Relaxed structures: MgTe

In MgTe, every Mg atom was replaced by Zn or Cd. Each began in the structure of MgTe, and the atoms and the lattice relaxed within its symmetry.

MgTe (R3m), relaxed in HSE06 (our DFT code):
{"group": "R3m", "cell": {"a": 4.575, "c": 33.532}, "sites": [["Mg", "3a", 0, 0, 0], ["Mg", "3a", 0, 0, 0.222], ["Mg", "3a", 0, 0, 0.4444], ["Te", "3a", 0, 0, 0.0836], ["Te", "3a", 0, 0, 0.3056], ["Te", "3a", 0, 0, 0.528]]}

MgTe (R3m), relaxed in PBEsol (our DFT code):
{"group": "R3m", "cell": {"a": 4.558, "c": 33.385}, "sites": [["Mg", "3a", 0, 0, 0.5556], ["Mg", "3a", 0, 0, 0.778], ["Mg", "3a", 0, 0, 0], ["Te", "3a", 0, 0, 0.472], ["Te", "3a", 0, 0, 0.6944], ["Te", "3a", 0, 0, 0.9164]]}

MgTe (R3m), relaxed in vdW-DF3-opt1 (Quantum ESPRESSO):
{"group": "R3m", "cell": {"a": 4.556, "c": 33.457}, "sites": [["Mg", "3a", 0, 0, 0], ["Mg", "3a", 0, 0, 0.2221], ["Mg", "3a", 0, 0, 0.4445], ["Te", "3a", 0, 0, 0.0835], ["Te", "3a", 0, 0, 0.3055], ["Te", "3a", 0, 0, 0.528]]}

MgTe (R3m), relaxed in r2SCAN+D4 (our DFT code):
{"group": "R3m", "cell": {"a": 4.558, "c": 33.444}, "sites": [["Mg", "3a", 0, 0, 0.5555], ["Mg", "3a", 0, 0, 0.7779], ["Mg", "3a", 0, 0, 0], ["Te", "3a", 0, 0, 0.472], ["Te", "3a", 0, 0, 0.6944], ["Te", "3a", 0, 0, 0.9165]]}

MgTe (R3m), relaxed in PBE0-1/3 (our DFT code):
{"group": "R3m", "cell": {"a": 4.564, "c": 33.458}, "sites": [["Mg", "3a", 0, 0, 0], ["Mg", "3a", 0, 0, 0.222], ["Mg", "3a", 0, 0, 0.4444], ["Te", "3a", 0, 0, 0.0836], ["Te", "3a", 0, 0, 0.3056], ["Te", "3a", 0, 0, 0.528]]}

MgTe (R3m), relaxed in LDA (CP2K):
{"group": "R3m", "cell": {"a": 4.541, "c": 33.335}, "sites": [["Mg", "3a", 0, 0, 0.5556], ["Mg", "3a", 0, 0, 0.7779], ["Mg", "3a", 0, 0, 0], ["Te", "3a", 0, 0, 0.472], ["Te", "3a", 0, 0, 0.6945], ["Te", "3a", 0, 0, 0.9165]]}

ZnTe (R3m), relaxed in HSE06 (our DFT code):
{"group": "R3m", "cell": {"a": 4.339, "c": 32.041}, "sites": [["Te", "3a", 0, 0, 0.4721], ["Te", "3a", 0, 0, 0.6946], ["Te", "3a", 0, 0, 0.9167], ["Zn", "3a", 0, 0, 0], ["Zn", "3a", 0, 0, 0.5554], ["Zn", "3a", 0, 0, 0.7776]]}

ZnTe (R3m), relaxed in r2SCAN+D4 (our DFT code):
{"group": "R3m", "cell": {"a": 4.297, "c": 31.762}, "sites": [["Te", "3a", 0, 0, 0.4721], ["Te", "3a", 0, 0, 0.6946], ["Te", "3a", 0, 0, 0.9168], ["Zn", "3a", 0, 0, 0], ["Zn", "3a", 0, 0, 0.5553], ["Zn", "3a", 0, 0, 0.7775]]}

ZnTe (R3m), relaxed in PBE0-1/3 (our DFT code):
{"group": "R3m", "cell": {"a": 4.326, "c": 31.958}, "sites": [["Te", "3a", 0, 0, 0.4721], ["Te", "3a", 0, 0, 0.6946], ["Te", "3a", 0, 0, 0.9167], ["Zn", "3a", 0, 0, 0], ["Zn", "3a", 0, 0, 0.5554], ["Zn", "3a", 0, 0, 0.7776]]}

CdTe (R3m), relaxed in HSE06 (our DFT code):
{"group": "R3m", "cell": {"a": 4.638, "c": 34.165}, "sites": [["Cd", "3a", 0, 0, 0.5554], ["Cd", "3a", 0, 0, 0.7777], ["Cd", "3a", 0, 0, 0], ["Te", "3a", 0, 0, 0.4721], ["Te", "3a", 0, 0, 0.6945], ["Te", "3a", 0, 0, 0.9166]]}

CdTe (R3m), relaxed in vdW-DF3-opt1 (Quantum ESPRESSO):
{"group": "R3m", "cell": {"a": 4.609, "c": 34.014}, "sites": [["Cd", "3a", 0, 0, 0], ["Cd", "3a", 0, 0, 0.2224], ["Cd", "3a", 0, 0, 0.4446], ["Te", "3a", 0, 0, 0.0833], ["Te", "3a", 0, 0, 0.3054], ["Te", "3a", 0, 0, 0.5278]]}

CdTe (R3m), relaxed in r2SCAN+D4 (our DFT code):
{"group": "R3m", "cell": {"a": 4.613, "c": 34.007}, "sites": [["Cd", "3a", 0, 0, 0.5554], ["Cd", "3a", 0, 0, 0.7777], ["Cd", "3a", 0, 0, 0], ["Te", "3a", 0, 0, 0.4721], ["Te", "3a", 0, 0, 0.6945], ["Te", "3a", 0, 0, 0.9167]]}

CdTe (R3m), relaxed in PBE0-1/3 (our DFT code):
{"group": "R3m", "cell": {"a": 4.621, "c": 34.048}, "sites": [["Cd", "3a", 0, 0, 0], ["Cd", "3a", 0, 0, 0.2223], ["Cd", "3a", 0, 0, 0.4446], ["Te", "3a", 0, 0, 0.0834], ["Te", "3a", 0, 0, 0.3055], ["Te", "3a", 0, 0, 0.5279]]}

CdTe (R3m), relaxed in LDA (CP2K):
{"group": "R3m", "cell": {"a": 4.556, "c": 33.608}, "sites": [["Cd", "3a", 0, 0, 0.5554], ["Cd", "3a", 0, 0, 0.7776], ["Cd", "3a", 0, 0, 0], ["Te", "3a", 0, 0, 0.4721], ["Te", "3a", 0, 0, 0.6946], ["Te", "3a", 0, 0, 0.9167]]}
